Crystal record: ScAgCuMg (F-43m)

This crystal was derived from ScAgCuIn (F-43m) by replacing In by Mg.

Our DFT code relaxed the cell in r2SCAN, with our DFT code's soft PAW datasets, plane waves to 500 eV, Gaussian smearing of 0.1 eV. That geometry also served for RPA@r2SCAN (VASP). A copy was also relaxed with the hybrid HSE06 (our DFT code) and PBEsol (our DFT code).

Computing times, on virtual CPUs of a shared Intel Xeon server
Method | k-points | One run
r2SCAN (our DFT code) | 11×11×11 | 2.1 min on 1 CPU
PBEsol (our DFT code) | 11×11×11 | 97 s on 1 CPU
r2SCAN+rVV10 (our DFT code) | 11×11×11 | 67 s on 1 CPU
HSE06 (our DFT code) | 9×9×9 | 1.8 min on 6 CPUs
RPA@r2SCAN (VASP) | n/a | not given
One run is the wall time to compute the 4-atom cell from scratch, at fixed geometry with those k-points, plus any analysis of its bands, orbitals and charges, which differs between methods. The RPA's time for a cell covers about twenty starts of its program, on the primitive cell and several k-meshes, which count as one run.

The RPA's numerical error is about 5 meV per atom in a crystal with a clear gap and 15 in one without, or at times three times that, so it doesn't resolve smaller differences. HSE06 tends to make a metal's bands too wide and its moments too large, so a GGA is often nearer to measurement. The density of states is a broadened average over interpolated bands, and can be 20% or more from the value at the Fermi level itself.

The crystal is cubic (F-43m). Its primitive cell in POSCAR format:
ScAgCuMg
1.0
-2.3131 -2.3131 3.2713
0 -4.6262 0
2.3131 -2.3131 3.2713
Sc Cu Ag Mg
1 1 1 1
Direct
0 0 0
0.75 0.75 0.75
0.25 0.25 0.25
0.5 0.5 0.5

Property | Method and value
Formation energy (eV/atom) | r2SCAN gives −0.218, HSE06 gives −0.219, PBEsol gives −0.231, RPA@r2SCAN gives −0.199
Volume per atom (Å³) | r2SCAN gives 17.50, HSE06 gives 17.94, PBEsol gives 17.12
Bulk modulus (GPa) | HSE06 gives 76, PBEsol gives 86
Density of states at E_F (states/eV per atom) | r2SCAN gives 0.61, HSE06 gives 0.56, PBEsol gives 0.66
Shear modulus (GPa) | HSE06 gives 32, PBEsol gives 34
Debye temperature from elasticity (K) | HSE06 gives 304, PBEsol gives 314
Highest phonon at Γ (cm⁻¹) | r2SCAN gives 257, HSE06 gives 248, PBEsol gives 258

It has no band gap in r2SCAN. It has none in HSE06 either.

At 0 K, r2SCAN finds no imaginary vibration at the zone centre.